Relaxed structures: InGaSb2

A uniaxial stress strained InGaSb2 along [11-20]. Positive strain is tensile. The atoms and the rest of the lattice relaxed, so that the only stress is the imposed one.

InGaSb2 (P3m1), -2% uniaxial strain along [11-20], relaxed in PBEsol (VASP):
{"group": "Cm", "cell": {"a": 7.766, "b": 4.365, "c": 7.377, "beta": 90.04}, "sites": [["Ga", "2a", 0.3331, 0, 0], ["In", "2a", 0.1664, 0.5, 0.504], ["Sb", "2a", 0.1638, 0.5, 0.8862], ["Sb", "2a", 0.3367, 0, 0.3598]]}

InGaSb2 (P3m1), -3% uniaxial strain along [11-20], relaxed in PBEsol (VASP):
{"group": "Cm", "cell": {"a": 7.792, "b": 4.32, "c": 7.388, "beta": 90.05}, "sites": [["Ga", "2a", 0.3327, 0, 0.0003], ["In", "2a", 0.1666, 0.5, 0.5045], ["Sb", "2a", 0.1621, 0.5, 0.8859], ["Sb", "2a", 0.3387, 0, 0.3593]]}

InGaSb2 (P3m1), -3% uniaxial strain along [11-20], other dimensions held, relaxed in PBEsol (VASP):
{"group": "Cm", "cell": {"a": 7.715, "b": 4.32, "c": 7.351, "beta": 90.0}, "sites": [["Ga", "2a", 0.3327, 0, 0.9999], ["In", "2a", 0.1667, 0.5, 0.4952], ["Sb", "2a", 0.163, 0.5, 0.1139], ["Sb", "2a", 0.3377, 0, 0.641]]}
